Crystal record: Sc4HfZrSi2O14 (Cm)

This crystal was derived from Y2HfSiO7 (Cm; itself made from Y2Si2O7 by substitution) by replacing 50% of the Hf by Zr in an ordered pattern, then replacing Y by Sc.

LDA: plane-wave DFT (GPAW), gave the structure
HSEsol: hybrid DFT (VASP), at the LDA geometry
SevenNet-l3i5: machine-learned potential, relaxed for itself

Computing times, on virtual CPUs of a shared server
Method | k-points | One run
LDA (GPAW) | 4×3×3 | 11 min on 8 CPUs
SCAN (VASP) | 4×3×3 | not given
HSEsol (VASP) | 2×2×2 | not given
SevenNet-l3i5 | n/a | 1.5 s on 1 CPU
One run is the wall time to compute the 22-atom cell from scratch, at fixed geometry with those k-points, plus any analysis of its bands, orbitals and charges, which differs between methods.

In LDA, the conduction edge lies off the points of symmetry and was only roughly located, which at times puts the electron mass 10% or more off.

Monoclinic, Cm (No. 8), with a = 10.967 Å, b = 8.484 Å, c = 6.491 Å, β = 114.1°
O 4b (0.3865, 0.339, 0.122), 4b (0.3860, 0.161, 0.620), 4b (0.0954, 0.313, 0.352), 4b (0.0951, 0.188, 0.851), 2a (0.7376, 0, 0.759), 2a (0.2354, 0, 0.257), 2a (0.6577, 0, 0.082), 2a (0.1585, 0, 0.584), 2a (0.8932, 0, 0.481), 2a (0.3934, 0, 0.983)
Si 2a (0.7954, 0, 0.032), 2a (0.2948, 0, 0.529)
Sc 4b (0.4984, 0.304, 0.503), 4b (0.4991, 0.196, 0.004)
Zr 2a (0.7069, 0, 0.448)
Hf 2a (0.2062, 0, 0.944)

Property | Method and value
Band gap (eV) | LDA gives 4.63, HSEsol gives 6.54
Formation energy (eV/atom) | LDA gives −3.601, SevenNet-l3i5 gives −3.261
Volume per atom (Å³) | LDA gives 12.53, SevenNet-l3i5 gives 13.42
Bulk modulus (GPa) | SevenNet-l3i5 gives 119
Harmonic-mean electron mass (m_e) | LDA gives 2.163

In LDA the gap is indirect; the valence edge is mainly O p; the conduction edge is mainly Sc d.

At 0 K, SevenNet-l3i5 finds no imaginary vibration in a supercell of 44 atoms.